Relaxed structures: InGa3AsSb3

One point defect at a time was put into InGa3AsSb3: Ga vacancy (site 2 of 3); Sb vacancy (site 2 of 3); As-on-Sb antisite (site 3 of 3). The perfect cell has 32 atoms. Its lattice was held, and the atoms relaxed.

A neutral Ga vacancy (site 2 of 3) in InGa3AsSb3 (Pmm2), 32-atom cell, relaxed in r2SCAN:
{"group": "Fmm2", "cell": {"a": 8.676, "b": 17.31, "c": 24.497}, "sites": [["As", "8c", 0, 0.1238, 0.6936], ["As", "8c", 0, 0.1244, 0.1931], ["Ga", "4a", 0, 0, 0.2478], ["Ga", "4a", 0, 0, 0.5025], ["Ga", "4a", 0, 0, 0.7489], ["Ga", "8c", 0, 0.246, 0.9974], ["Ga", "8c", 0, 0.2493, 0.2478], ["Ga", "16e", 0.2434, 0.1246, 0.8752], ["In", "16e", 0.249, 0.1186, 0.6295], ["Sb", "8b", 0.25, 0.25, 0.0599], ["Sb", "8b", 0.25, 0.25, 0.3115], ["Sb", "8c", 0, 0.1117, 0.9415], ["Sb", "8c", 0, 0.1249, 0.4356], ["Sb", "8d", 0.2191, 0, 0.0499], ["Sb", "8d", 0.2488, 0, 0.3115]]}

A neutral Ga vacancy (site 2 of 3) in InGa3AsSb3 (Pmm2), 32-atom cell, relaxed in PBEsol:
{"group": "Fmm2", "cell": {"a": 8.663, "b": 17.238, "c": 24.407}, "sites": [["As", "8c", 0, 0.1237, 0.6931], ["As", "8c", 0, 0.1242, 0.1926], ["Ga", "4a", 0, 0, 0.2477], ["Ga", "4a", 0, 0, 0.5033], ["Ga", "4a", 0, 0, 0.7488], ["Ga", "8c", 0, 0.2454, 0.997], ["Ga", "8c", 0, 0.2491, 0.2478], ["Ga", "16e", 0.2415, 0.1244, 0.876], ["In", "16e", 0.2492, 0.1175, 0.6289], ["Sb", "8b", 0.25, 0.25, 0.0597], ["Sb", "8b", 0.25, 0.25, 0.3121], ["Sb", "8c", 0, 0.1076, 0.9439], ["Sb", "8c", 0, 0.1248, 0.4358], ["Sb", "8d", 0.2132, 0, 0.0475], ["Sb", "8d", 0.2489, 0, 0.3118]]}

A neutral Sb vacancy (site 2 of 3) in InGa3AsSb3 (Pmm2), 32-atom cell, relaxed in r2SCAN:
31
Lattice="8.6762 0 0 4.3381 -8.6552 0 -4.3381 0 -12.2485" pbc="T T T"
Sb 6.504 -8.579 -10.761
Sb 2.166 -4.393 -10.761
Sb 2.125 -8.652 -10.696
Sb 6.463 -4.32 -10.696
Ga 2.506 -2.158 -9.44
Ga 2.155 -6.504 -9.124
Ga 6.493 -6.468 -9.124
Ga -2.079 -2.158 -9.104
Sb 4.323 -6.783 -7.606
Sb 8.661 -6.189 -7.606
Sb 4.358 -2.158 -7.613
In -0.052 -3.679 -6.073
In -0.052 -0.638 -6.073
In 8.629 -8.508 -5.923
In 4.291 -4.464 -5.923
As 2.089 -4.287 -4.464
As 6.503 -4.28 -4.465
As 2.089 -0.03 -4.464
As 6.503 -0.036 -4.465
Ga 2.143 -6.493 -3.171
Ga 6.481 -6.479 -3.171
Ga 2.193 -2.158 -3.1
Ga 6.422 -2.158 -3.091
Sb 4.314 -6.456 -1.614
Sb 8.652 -6.516 -1.614
Sb 8.65 -2.158 -1.605
Sb 4.306 -2.158 -1.5
Ga 4.338 -8.649 -0.077
Ga 8.676 -4.323 -0.077
Ga 8.621 -8.63 -0.003
Ga 4.283 -4.342 -0.003

A neutral Sb vacancy (site 2 of 3) in InGa3AsSb3 (Pmm2), 32-atom cell, relaxed in PBEsol:
31
Lattice="8.6627 0 0 4.3313 -8.619 0 -4.3313 0 -12.2037" pbc="T T T"
Ga 4.262 -8.593 -12.2
Ga -0.07 -4.325 -12.2
Sb 6.491 -8.535 -10.729
Sb 2.159 -4.382 -10.729
Sb 6.455 -4.272 -10.63
Sb -2.208 -0.027 -10.63
Ga 2.522 -2.149 -9.412
Ga 2.151 -6.484 -9.093
Ga 6.483 -6.434 -9.093
Ga -1.958 -2.149 -8.966
Sb 4.316 -6.747 -7.578
Sb 8.647 -6.17 -7.578
Sb 4.38 -2.149 -7.591
In -0.071 -3.662 -6.086
In -0.071 -0.637 -6.086
In 8.601 -8.482 -5.899
In 4.27 -4.435 -5.899
As 2.061 -4.268 -4.462
As 6.49 -4.259 -4.461
As 2.061 -0.03 -4.462
As 6.49 -0.039 -4.461
Ga 2.137 -6.468 -3.167
Ga 6.468 -6.45 -3.167
Ga 2.183 -2.149 -3.099
Ga 6.407 -2.149 -3.084
Sb 8.638 -6.488 -1.609
Sb 4.307 -6.43 -1.609
Sb 8.634 -2.149 -1.606
Sb 4.293 -2.149 -1.498
Ga 8.672 -4.299 -0.068
Ga 0.009 0 -0.068

A neutral As-on-Sb antisite (site 3 of 3) in InGa3AsSb3 (Pmm2), 32-atom cell, relaxed in r2SCAN:
{"group": "Fmm2", "cell": {"a": 8.676, "b": 17.31, "c": 24.497}, "sites": [["As", "4a", 0, 0, 0.0597], ["As", "16e", 0.248, 0.1243, 0.9453], ["Ga", "8b", 0.25, 0.25, 0.2469], ["Ga", "8b", 0.25, 0.25, 0.4983], ["Ga", "8c", 0, 0.1183, 0.1192], ["Ga", "8c", 0, 0.1256, 0.6231], ["Ga", "8d", 0.2402, 0, 0.0012], ["Ga", "8d", 0.2495, 0, 0.7479], ["In", "8c", 0, 0.124, 0.3828], ["In", "8c", 0, 0.1254, 0.8817], ["Sb", "4a", 0, 0, 0.3098], ["Sb", "4a", 0, 0, 0.5606], ["Sb", "4a", 0, 0, 0.8099], ["Sb", "8c", 0, 0.2483, 0.0604], ["Sb", "8c", 0, 0.2495, 0.3096], ["Sb", "16e", 0.2478, 0.1239, 0.1841]]}

A neutral As-on-Sb antisite (site 3 of 3) in InGa3AsSb3 (Pmm2), 32-atom cell, relaxed in PBEsol:
{"group": "Fmm2", "cell": {"a": 8.663, "b": 17.238, "c": 24.407}, "sites": [["As", "4a", 0, 0, 0.0596], ["As", "16e", 0.248, 0.1242, 0.9452], ["Ga", "8b", 0.25, 0.25, 0.247], ["Ga", "8b", 0.25, 0.25, 0.4983], ["Ga", "8c", 0, 0.1183, 0.1193], ["Ga", "8c", 0, 0.1256, 0.6231], ["Ga", "8d", 0.2401, 0, 0.0011], ["Ga", "8d", 0.2494, 0, 0.7481], ["In", "8c", 0, 0.1239, 0.3829], ["In", "8c", 0, 0.1254, 0.8818], ["Sb", "4a", 0, 0, 0.3098], ["Sb", "4a", 0, 0, 0.5604], ["Sb", "4a", 0, 0, 0.81], ["Sb", "8c", 0, 0.2483, 0.0604], ["Sb", "8c", 0, 0.2495, 0.3096], ["Sb", "16e", 0.2477, 0.1239, 0.184]]}
